Computed properties of MnAu9Cu2 (P4/mmm)

The starting structure is a calculated one from the Alexandria database (agm005860494).

How was it computed?
We optimised the atoms and lattice with plane-wave r2SCAN in VASP, keeping the symmetry. For comparison we relaxed it with PBEsol (GPAW) and the machine-learned potential PET-OMat-S.

Computing times, on virtual CPUs of a shared Intel Xeon server
Method | k-points | One run
r2SCAN (VASP) | 8×8×3 | not given
r2SCAN (GPAW) | 8×8×3 | 5.4 min on 8 CPUs
PBEsol (GPAW) | 8×8×3 | 2.4 min on 8 CPUs
OFR2 (VASP) | 8×8×3 | not given
PET-OMat-S | n/a | under 1 s on 1 CPU
PBEsol+DMFT (w2dynamics) | 8×8×4 | not given
One run is the wall time to compute the 12-atom cell from scratch, at fixed geometry with those k-points, plus any analysis of its bands, orbitals and charges, which differs between methods. DMFT's k-points and times are for primitive cells, which can have fewer atoms, and one run covers its bands and all the iterations of its loop.

The formation energy's elemental references include antiferromagnetic fcc Mn. The spins were started parallel, and another order may lie lower. The k-mesh alone can make changes of about 3% in the density of states, so its trend here is hardly resolved.

Where are the atoms?
The crystal is tetragonal (P4/mmm). Its primitive cell in JSON:
{"lattice_angstrom": [[4.0673, 0.0, 0.0], [0.0, 4.0673, 0.0], [0.0, 0.0, 11.9409]], "species": ["Mn", "Cu", "Cu", "Au", "Au", "Au", "Au", "Au", "Au", "Au", "Au", "Au"], "fractional": [[0.0, 0.0, 0.0], [0.0, 0.0, 0.3376], [0.0, 0.0, 0.6624], [0.5, 0.5, 0.0], [0.0, 0.5, 0.5], [0.5, 0.0, 0.5], [0.5, 0.5, 0.3354], [0.5, 0.5, 0.6646], [0.0, 0.5, 0.1701], [0.0, 0.5, 0.8299], [0.5, 0.0, 0.1701], [0.5, 0.0, 0.8299]]}

What does the calculation predict?
Property | r2SCAN | PBEsol | PET-OMat-S
Formation energy (eV/atom) | −0.086 | −0.008 | −0.046
Spin moment per atom (μB) | 0.38 | 0.37 | n/a
Volume per atom (Å³) | 16.46 | 16.19 | 16.75
Bulk modulus (GPa) | n/a | n/a | 133

It has no band gap in r2SCAN. Dynamical mean-field theory (PBEsol+DMFT in w2dynamics; U = 6 eV and J = 0.76 eV on Mn d) describes the paramagnet at 600 K. Such results depend on U and J. The paramagnet is a metal whose carriers scatter strongly off the large moments of Mn, so no mass enhancement is given. It has unscreened d moments of up to 4.0 μB.

What is known of its stability?
At 0 K, PET-OMat-S finds no imaginary vibration in a supercell of 48 atoms.